Relaxed structures: Zr5Pb3O

One point defect at a time was put into Zr5Pb3O: Zr vacancy (17-fold site); Pb-on-Zr antisite (17-fold site); Pb vacancy. The perfect cell has 36 atoms. Its lattice was held, and the atoms relaxed.

Zr5Pb3O (P63/mcm), relaxed in r2SCAN:
{"group": "P6_3/mcm", "cell": {"a": 8.554, "c": 5.828}, "sites": [["O", "2b", 0, 0, 0], ["Pb", "6g", 0, 0.4012, 0.25], ["Zr", "4d", "1/3", "2/3", 0], ["Zr", "6g", 0, 0.226, 0.75]]}

A neutral Zr vacancy (17-fold site) in Zr5Pb3O (P63/mcm), 36-atom cell, relaxed in r2SCAN:
{"group": "Amm2", "cell": {"a": 11.655, "b": 14.816, "c": 8.554}, "sites": [["O", "4c", 0.141, 0, 0.0237], ["O", "4c", 0.3797, 0, 0.0002], ["Pb", "2a", 0, 0, 0.4048], ["Pb", "2b", 0.5, 0, 0.4037], ["Pb", "4c", 0.2437, 0, 0.6014], ["Pb", "4d", 0, 0.1857, 0.7918], ["Pb", "4e", 0.5, 0.2002, 0.7982], ["Pb", "8f", 0.2504, 0.2017, 0.1978], ["Zr", "2b", 0.5, 0, 0.771], ["Zr", "4c", 0.2515, 0, 0.2338], ["Zr", "4d", 0, 0.111, 0.1126], ["Zr", "4e", 0.5, 0.1133, 0.1133], ["Zr", "8f", 0.1239, 0.1705, 0.4889], ["Zr", "8f", 0.2506, 0.1099, 0.8888], ["Zr", "8f", 0.3747, 0.1661, 0.498]]}

A neutral Zr vacancy (17-fold site) in Zr5Pb3O (P63/mcm), 36-atom cell, relaxed in PBEsol:
{"group": "Amm2", "cell": {"a": 11.544, "b": 14.695, "c": 8.484}, "sites": [["O", "4c", 0.1388, 0, 0.9785], ["O", "4c", 0.3786, 0, 0.9994], ["Pb", "2a", 0, 0, 0.5944], ["Pb", "2b", 0.5, 0, 0.5957], ["Pb", "4c", 0.2433, 0, 0.3992], ["Pb", "4d", 0, 0.1864, 0.2087], ["Pb", "4e", 0.5, 0.2006, 0.202], ["Pb", "8f", 0.2506, 0.2021, 0.8016], ["Zr", "2b", 0.5, 0, 0.2275], ["Zr", "4c", 0.2522, 0, 0.7674], ["Zr", "4d", 0, 0.1097, 0.8889], ["Zr", "4e", 0.5, 0.1127, 0.8874], ["Zr", "8f", 0.1239, 0.1707, 0.5109], ["Zr", "8f", 0.2503, 0.1096, 0.1098], ["Zr", "8f", 0.3746, 0.1659, 0.5017]]}

A neutral Pb-on-Zr antisite (17-fold site) in Zr5Pb3O (P63/mcm), 36-atom cell, relaxed in r2SCAN:
{"group": "Amm2", "cell": {"a": 11.655, "b": 14.816, "c": 8.554}, "sites": [["O", "4c", 0.1433, 0, 0.029], ["O", "4c", 0.3806, 0, 0.998], ["Pb", "2a", 0, 0, 0.389], ["Pb", "2a", 0, 0, 0.7443], ["Pb", "2b", 0.5, 0, 0.4021], ["Pb", "4c", 0.2569, 0, 0.5997], ["Pb", "4d", 0, 0.2056, 0.7937], ["Pb", "4e", 0.5, 0.2007, 0.7985], ["Pb", "8f", 0.2507, 0.2014, 0.2003], ["Zr", "2b", 0.5, 0, 0.7711], ["Zr", "4c", 0.2532, 0, 0.2362], ["Zr", "4d", 0, 0.1108, 0.1072], ["Zr", "4e", 0.5, 0.1129, 0.1129], ["Zr", "8f", 0.1264, 0.1668, 0.4952], ["Zr", "8f", 0.253, 0.1116, 0.8906], ["Zr", "8f", 0.3754, 0.1676, 0.4997]]}

A neutral Pb-on-Zr antisite (17-fold site) in Zr5Pb3O (P63/mcm), 36-atom cell, relaxed in PBEsol:
{"group": "Amm2", "cell": {"a": 11.544, "b": 14.695, "c": 8.484}, "sites": [["O", "4c", 0.1424, 0, 0.9723], ["O", "4c", 0.3798, 0, 0.0007], ["Pb", "2a", 0, 0, 0.2546], ["Pb", "2a", 0, 0, 0.6119], ["Pb", "2b", 0.5, 0, 0.5971], ["Pb", "4c", 0.2573, 0, 0.4007], ["Pb", "4d", 0, 0.2069, 0.207], ["Pb", "4e", 0.5, 0.2009, 0.2018], ["Pb", "8f", 0.2507, 0.2017, 0.7992], ["Zr", "2b", 0.5, 0, 0.2269], ["Zr", "4c", 0.2539, 0, 0.7646], ["Zr", "4d", 0, 0.1095, 0.8957], ["Zr", "4e", 0.5, 0.1124, 0.8876], ["Zr", "8f", 0.1265, 0.1663, 0.5043], ["Zr", "8f", 0.2525, 0.1111, 0.1083], ["Zr", "8f", 0.3754, 0.1677, 0.5004]]}

A neutral Pb vacancy in Zr5Pb3O (P63/mcm), 36-atom cell, relaxed in r2SCAN:
{"group": "Amm2", "cell": {"a": 11.655, "b": 14.816, "c": 8.554}, "sites": [["O", "4c", 0.1223, 0, 0.0182], ["O", "4c", 0.3747, 0, 0.9948], ["Pb", "2b", 0.5, 0, 0.3978], ["Pb", "4c", 0.2462, 0, 0.6018], ["Pb", "4d", 0, 0.1996, 0.8022], ["Pb", "4e", 0.5, 0.2013, 0.7945], ["Pb", "8f", 0.2454, 0.2031, 0.1965], ["Zr", "2a", 0, 0, 0.7951], ["Zr", "2b", 0.5, 0, 0.7651], ["Zr", "4c", 0.2503, 0, 0.2292], ["Zr", "4d", 0, 0.1105, 0.1248], ["Zr", "4e", 0.5, 0.113, 0.1084], ["Zr", "8f", 0.1218, 0.1556, 0.4917], ["Zr", "8f", 0.2546, 0.1128, 0.8887], ["Zr", "8f", 0.3732, 0.1662, 0.496]]}

A neutral Pb vacancy in Zr5Pb3O (P63/mcm), 36-atom cell, relaxed in PBEsol:
{"group": "Amm2", "cell": {"a": 11.544, "b": 14.695, "c": 8.484}, "sites": [["O", "4c", 0.1262, 0, 0.9877], ["O", "4c", 0.3763, 0, 0.0024], ["Pb", "2b", 0.5, 0, 0.5999], ["Pb", "4c", 0.2481, 0, 0.399], ["Pb", "4d", 0, 0.2005, 0.1979], ["Pb", "4e", 0.5, 0.2015, 0.2056], ["Pb", "8f", 0.2448, 0.2035, 0.8027], ["Zr", "2a", 0, 0, 0.2066], ["Zr", "2b", 0.5, 0, 0.2288], ["Zr", "4c", 0.253, 0, 0.7739], ["Zr", "4d", 0, 0.1081, 0.8783], ["Zr", "4e", 0.5, 0.1122, 0.8916], ["Zr", "8f", 0.1212, 0.1553, 0.5071], ["Zr", "8f", 0.2532, 0.111, 0.1095], ["Zr", "8f", 0.3728, 0.1665, 0.5041]]}
